Computed properties of LaY3Zr4O14 (R-3m)

This crystal was derived from La2Hf2O7 (Fd-3m) by replacing Hf by Zr, then replacing 75% of the La by Y in an ordered pattern.

Structure relaxed by r2SCAN in the program VASP. Also run on that structure: the hybrid HSE06@PBE (GPAW). Relaxed separately: PBE (Quantum ESPRESSO).

Computing times, on virtual CPUs of a shared server
Method | k-points | One run
r2SCAN (VASP) | 4×4×4 | not given
PBE (Quantum ESPRESSO) | 4×4×4 | 3.9 min on 8 CPUs
LAK (VASP) | 4×4×4 | not given
HSE06@PBE (GPAW) | 2×2×2 | not given
One run is the wall time to compute the 22-atom cell from scratch, at fixed geometry with those k-points, plus any analysis of its bands, orbitals and charges, which differs between methods.

The crystal is trigonal (R-3m). Its primitive cell in extended XYZ format, in Å:
22
Lattice="5.2875 3.7354 3.7422 5.2875 3.7354 -3.7422 -0.0048 7.4776 0" pbc="T T T"
O 10.508 14.861 0
O 2.704 3.824 0
O 3.033 7.442 0
O 5.678 11.212 0
O 5.285 9.065 1.591
O 5.262 5.865 1.577
O 5.285 9.065 -1.591
O 5.262 5.865 -1.577
O 7.535 7.474 0
O 7.928 9.621 1.591
O 7.95 12.82 -1.577
O 10.18 11.244 0
O 7.95 12.82 1.577
O 7.928 9.621 -1.591
Y 3.965 3.736 -1.871
Y 1.319 5.607 0
Y 3.965 3.736 1.871
La 1.321 1.869 0
Zr 3.963 7.475 1.871
Zr 6.609 5.604 0
Zr 3.963 7.475 -1.871
Zr 6.606 9.343 0

At 0 K, the machine-learned potential SevenNet-0+D3(BJ) finds it unstable, with imaginary vibration at the zone centre (down to 40i cm⁻¹). Its r2SCAN energy of mixing from La2Zr2O7 and Y2Zr2O7 in the Fd-3m structure is +4 meV/atom.

Property | Method and value
Band gap (eV) | r2SCAN gives 3.66, HSE06@PBE gives 4.89, PBE gives 3.18
Formation energy (eV/atom) | r2SCAN gives −3.846, PBE gives −3.485
Volume per atom (Å³) | r2SCAN gives 13.46, PBE gives 13.65
Harmonic-mean electron mass (m_e) | r2SCAN gives 0.782, PBE gives 0.756

In r2SCAN the gap is direct; the valence edge is mainly O p; the conduction edge is mainly Zr d and O p.